Sn2Hg2SeTe3 (R-3m)

Sn2Hg2SeTe3 was derived from Pb2Hg2SeTe3 (R-3m; itself made from PbTe by substitution) by replacing Pb by Sn.

How was it computed?
We optimised the atoms and lattice with plane-wave r2SCAN in VASP, keeping the symmetry. We then ran the hybrid HSE06 (VASP) on the result. For comparison we relaxed it with PBEsol (VASP) and the machine-learned potential PET-MAD-S 1.6.

Computing times, on virtual CPUs of a shared Intel Xeon server
Method | k-points | One run
r2SCAN (VASP) | 10×10×10 | 3.7 min on 12 CPUs
PBEsol (VASP) | 10×10×10 | 75 s on 16 CPUs
HSE06 (VASP) | 8×8×8 | 2 h on 16 CPUs
PET-MAD-S 1.6 | n/a | under 1 s on 1 CPU
One run is the wall time to compute the 8-atom cell from scratch, at fixed geometry with those k-points, plus any analysis of its bands, orbitals and charges, which differs between methods. HSE06 (VASP) takes its exact exchange from every second k-point along each axis.

A machine-learned potential finds that this structure, once disturbed, distorts and gains at least 42 meV per atom. HSE06 tends to make a metal's bands too wide and its moments too large, so a GGA is often nearer to measurement. The density of states is a broadened average over interpolated bands, and can be 20% or more from the value at the Fermi level itself.

Where are the atoms?
Trigonal, R-3m (No. 166, hexagonal axes), with a = 4.338 Å, c = 42.505 Å
Se 3a (0, 0, 0)
Te 6c (0, 0, 0.2536), 3b (0, 0, 1/2)
Hg 6c (0, 0, 0.3685)
Sn 6c (0, 0, 0.1216)

What does the calculation predict?
Property | Method and value
Formation energy (eV/atom) | r2SCAN gives −0.173, PBEsol gives −0.187, PET-MAD-S 1.6 gives −0.187
Volume per atom (Å³) | r2SCAN gives 28.86, PBEsol gives 27.73, PET-MAD-S 1.6 gives 29.10
Bulk modulus (GPa) | PET-MAD-S 1.6 gives 45
Density of states at E_F (states/eV per atom) | r2SCAN gives 0.33, HSE06 gives 0.25, PBEsol gives 0.33

It has no band gap in r2SCAN. It has none in HSE06 either.

What is known of its stability?
At 0 K, PET-MAD-S 1.6 finds a vibration that is very soft or unstable.